Relaxed structures: Ga2AlN2As

One point defect at a time was put into Ga2AlN2As: N vacancy (site 2 of 4); N vacancy (site 4 of 4); As-on-Ga antisite (site 1 of 4). The perfect cell has 24 atoms. Its lattice was held, and the atoms relaxed.

Ga2AlN2As (Pm), relaxed in r2SCAN+D3(BJ)-ATM+SOC:
{"group": "Pm", "cell": {"a": 5.941, "b": 3.429, "c": 8.403, "beta": 90.17}, "sites": [["Al", "1a", 0.284, 0, 0.6283], ["Al", "1a", 0.6251, 0, 0.3145], ["As", "1b", 0.4929, 0.5, 0.7466], ["As", "1b", 0.8407, 0.5, 0.4245], ["Ga", "1a", 0.0089, 0, 0.0086], ["Ga", "1b", 0.1924, 0.5, 0.3122], ["Ga", "1b", 0.4961, 0.5, 0.0222], ["Ga", "1b", 0.8777, 0.5, 0.7034], ["N", "1a", 0.0216, 0, 0.7688], ["N", "1a", 0.3306, 0, 0.3978], ["N", "1a", 0.6627, 0, 0.0909], ["N", "1b", 0.1673, 0.5, 0.0822]]}

A neutral N vacancy (site 2 of 4) in Ga2AlN2As (Pm), 24-atom cell, relaxed in r2SCAN:
23
Lattice="0 -6.8733 0 -5.961 -3.4367 -0.005 -0.0071 3.4367 -8.4314" pbc="T T T"
Ga -5.429 0 -8.262
N -5.806 -3.437 -6.477
N -5.761 -6.873 -6.356
As -2.976 -5.14 -6.444
As -2.976 -1.733 -6.444
Ga -0.719 -1.693 -5.884
Ga -0.719 1.693 -5.884
Al -4.157 -6.873 -5.283
Al -4.21 -3.437 -5.349
As -1.072 -5.25 -3.539
As -1.072 -1.623 -3.539
N -4.128 -6.873 -3.369
N -4.021 -3.437 -3.388
Al -2.255 -3.437 -2.679
Ga -4.905 -5.12 -2.648
Ga -4.905 -1.753 -2.648
Al -2.493 -6.873 -2.402
N -1.977 -3.437 -0.806
N -5.026 -8.622 -0.687
N -5.026 -5.125 -0.687
Ga -2.96 -5.181 -0.393
Ga -2.96 -1.693 -0.393
Ga -0.007 -3.437 -0.056

A neutral N vacancy (site 2 of 4) in Ga2AlN2As (Pm), 24-atom cell, relaxed in PBEsol:
23
Lattice="0 -6.8085 0 -5.9758 -3.4043 0.0098 0.0138 3.4043 -8.4569" pbc="T T T"
Ga -5.416 0 -8.275
As -2.958 -5.093 -6.466
N -5.788 -3.404 -6.491
As -2.958 -1.715 -6.466
N -5.749 -6.809 -6.368
Ga -0.69 -1.677 -5.918
Ga -0.69 1.677 -5.918
Al -4.164 -6.809 -5.262
Al -4.219 -3.404 -5.327
As -1.075 -5.213 -3.569
As -1.075 -1.596 -3.569
N -4.147 -6.809 -3.355
N -4.034 -3.404 -3.376
Al -2.268 -3.404 -2.662
Ga -4.921 -8.545 -2.636
Ga -4.921 -5.072 -2.636
Al -2.511 -6.809 -2.382
N -1.961 -3.404 -0.788
N -5.035 -8.532 -0.677
N -5.035 -5.085 -0.677
Ga -2.963 -5.14 -0.4
Ga -2.963 -1.668 -0.4
Ga -0.001 -3.404 -0.061

A neutral N vacancy (site 4 of 4) in Ga2AlN2As (Pm), 24-atom cell, relaxed in r2SCAN:
23
Lattice="0 -6.8733 0 -5.961 -3.4367 -0.005 -0.0071 3.4367 -8.4314" pbc="T T T"
N -0.084 -3.437 -6.591
N -5.886 -3.437 -6.476
As -3.079 -5.108 -6.258
As -3.079 -1.765 -6.258
Ga -0.795 -1.685 -5.887
Ga -0.795 1.685 -5.887
Al -4.431 -6.873 -5.732
Al -4.348 -3.437 -5.234
As -0.79 -5.18 -3.52
As -0.79 -1.694 -3.52
N -3.884 -3.437 -3.359
Al -2.151 -3.437 -2.655
Al -2.388 -6.873 -2.583
Ga -4.563 -5.172 -2.616
Ga -4.563 -1.702 -2.616
N -2.008 -3.437 -0.753
N -4.985 -8.605 -0.668
N -2.013 -6.873 -0.716
N -4.985 -5.142 -0.668
Ga -3.019 -5.148 -0.184
Ga -3.019 -1.726 -0.184
Ga -0.036 0 -0.153
Ga -5.904 -6.873 -0.077

A neutral N vacancy (site 4 of 4) in Ga2AlN2As (Pm), 24-atom cell, relaxed in PBEsol:
23
Lattice="0 -6.8085 0 -5.9758 -3.4043 0.0098 0.0138 3.4043 -8.4569" pbc="T T T"
N -0.055 -3.404 -6.599
N -5.892 -3.404 -6.536
As -3.137 -5.183 -6.255
As -3.137 -1.625 -6.255
Ga -0.82 -1.672 -5.977
Ga -0.82 1.672 -5.977
Al -4.642 -6.809 -5.284
Al -4.364 -3.404 -5.277
As -0.735 -5.145 -3.585
As -0.735 -1.664 -3.585
N -3.866 -3.404 -3.407
Al -2.141 -3.404 -2.676
Ga -4.519 -5.13 -2.635
Ga -4.519 -1.678 -2.635
Al -2.395 -6.809 -2.55
N -1.981 -3.404 -0.771
N -4.97 -8.522 -0.69
N -1.988 -6.809 -0.68
N -4.97 -5.095 -0.69
Ga -3.006 -5.088 -0.176
Ga -3.006 -1.72 -0.176
Ga -5.897 -6.809 -0.102
Ga -5.962 -3.404 -0.121

A neutral As-on-Ga antisite (site 1 of 4) in Ga2AlN2As (Pm), 24-atom cell, relaxed in r2SCAN:
24
Lattice="0 -6.8733 0 -5.961 -3.4367 -0.005 -0.0071 3.4367 -8.4314" pbc="T T T"
As -5.925 -3.437 -8.412
N -5.751 -6.873 -6.458
N -5.673 -3.437 -6.419
As -2.91 -5.177 -6.327
As -2.91 -1.696 -6.327
Ga -0.64 -1.721 -5.873
Ga -0.64 1.721 -5.873
Al -4.163 -6.873 -5.304
Al -4.113 -3.437 -5.343
As -0.977 -5.128 -3.545
N -4.113 -3.437 -3.46
As -0.977 -1.746 -3.545
N -3.969 -6.873 -3.349
Al -2.393 -3.437 -2.759
Ga -4.834 -8.57 -2.631
Al -2.211 -6.873 -2.633
Ga -4.834 -5.177 -2.631
N -2.61 -3.437 -0.985
N -1.985 -6.873 -0.753
N -4.958 -8.504 -0.65
N -4.958 -5.242 -0.65
Ga -3.021 -5.124 -0.21
Ga -3.021 -1.749 -0.21
Ga -5.94 -3.437 -0.036

A neutral As-on-Ga antisite (site 1 of 4) in Ga2AlN2As (Pm), 24-atom cell, relaxed in PBEsol:
24
Lattice="0 -6.8085 0 -5.9758 -3.4043 0.0098 0.0138 3.4043 -8.4569" pbc="T T T"
As -5.939 -3.404 -8.436
N -5.746 -6.809 -6.48
N -5.66 -3.404 -6.427
As -2.897 -5.134 -6.336
As -2.897 -1.675 -6.336
Ga -0.612 -1.701 -5.914
Ga -0.612 1.701 -5.914
Al -4.193 -6.809 -5.284
Al -4.123 -3.404 -5.316
As -0.972 -5.084 -3.582
As -0.972 -1.725 -3.582
N -4.121 -3.404 -3.431
N -3.991 -6.809 -3.337
Al -2.39 -3.404 -2.75
Ga -4.847 -8.493 -2.62
Al -2.233 -6.809 -2.626
Ga -4.847 -5.124 -2.62
N -2.527 -3.404 -0.957
N -1.993 -6.809 -0.744
N -4.971 -8.449 -0.648
N -4.971 -5.168 -0.648
Ga -3.029 -5.086 -0.206
Ga -3.029 -1.723 -0.206
Ga -5.951 -3.404 -0.031

A neutral As-on-Ga antisite (site 1 of 4) in Ga2AlN2As (Pm), 24-atom cell, relaxed in r2SCAN+D3(BJ)-ATM+SOC:
24
Lattice="0 -6.8573 0 -5.9406 -3.4286 -0.0089 -0.0127 3.4286 -8.4029" pbc="T T T"
As -5.917 -3.429 -8.388
N -5.733 -6.857 -6.444
N -5.656 -3.429 -6.406
As -2.903 -5.166 -6.305
As -2.903 -1.691 -6.305
Ga -0.638 -1.717 -5.857
Ga -0.638 1.717 -5.857
Al -4.154 -6.857 -5.286
Al -4.103 -3.429 -5.328
As -0.974 -5.115 -3.535
N -4.105 -3.429 -3.451
As -0.974 -1.742 -3.535
N -3.958 -6.857 -3.337
Al -2.387 -3.429 -2.754
Ga -4.818 -8.55 -2.623
Al -2.204 -6.857 -2.626
Ga -4.818 -5.164 -2.623
N -2.607 -3.429 -0.983
N -1.976 -6.857 -0.75
N -4.944 -8.484 -0.649
N -4.944 -5.231 -0.649
Ga -3.01 -5.114 -0.21
Ga -3.01 -1.743 -0.21
Ga -5.919 -3.429 -0.043
